Relaxed structures: TaNb3C2N2

In TaNb3C2N2, every Nb atom was replaced by Ti or Zr. Each began in the structure of TaNb3C2N2, and the atoms and the lattice relaxed within its symmetry.

TaNb3C2N2 (P-6m2), relaxed in MS1 (VASP):
{"group": "P-6m2", "cell": {"a": 3.027, "c": 10.926}, "sites": [["C", "2g", 0, 0, 0.126], ["N", "2g", 0, 0, 0.3775], ["Nb", "1f", "2/3", "1/3", 0.5], ["Nb", "2h", "1/3", "2/3", 0.2449], ["Ta", "1e", "2/3", "1/3", 0]]}

TaTi3C2N2 (P-6m2), relaxed in PBEsol (our DFT code):
{"group": "P-6m2", "cell": {"a": 2.988, "c": 10.267}, "sites": [["C", "2g", 0, 0, 0.1312], ["N", "2g", 0, 0, 0.3788], ["Ta", "1e", "2/3", "1/3", 0], ["Ti", "1f", "2/3", "1/3", 0.5], ["Ti", "2h", "1/3", "2/3", 0.2517]]}

TaZr3C2N2 (P-6m2), relaxed in PBEsol (our DFT code):
{"group": "P-6m2", "cell": {"a": 3.167, "c": 10.835}, "sites": [["C", "2g", 0, 0, 0.1182], ["N", "2g", 0, 0, 0.3756], ["Ta", "1e", "2/3", "1/3", 0], ["Zr", "1f", "2/3", "1/3", 0.5], ["Zr", "2h", "1/3", "2/3", 0.2435]]}

TaZr3C2N2 (P-6m2), relaxed in MS1 (VASP):
{"group": "P-6m2", "cell": {"a": 3.187, "c": 10.914}, "sites": [["C", "2g", 0, 0, 0.1179], ["N", "2g", 0, 0, 0.3754], ["Ta", "1e", "2/3", "1/3", 0], ["Zr", "1f", "2/3", "1/3", 0.5], ["Zr", "2h", "1/3", "2/3", 0.2423]]}

TaZr3C2N2 (P-6m2), held on the lattice of TaNb3C2N2, relaxed in r2SCAN (our DFT code):
{"group": "P-6m2", "cell": {"a": 3.033, "c": 10.947}, "sites": [["C", "2g", 0, 0, 0.1192], ["N", "2g", 0, 0, 0.3754], ["Ta", "1e", "2/3", "1/3", 0], ["Zr", "1f", "2/3", "1/3", 0.5], ["Zr", "2h", "1/3", "2/3", 0.2445]]}

TaZr3C2N2 (P-6m2), held on the lattice of TaNb3C2N2, relaxed in PBEsol (our DFT code):
{"group": "P-6m2", "cell": {"a": 3.017, "c": 10.847}, "sites": [["C", "2g", 0, 0, 0.1192], ["N", "2g", 0, 0, 0.3756], ["Ta", "1e", "2/3", "1/3", 0], ["Zr", "1f", "2/3", "1/3", 0.5], ["Zr", "2h", "1/3", "2/3", 0.2451]]}
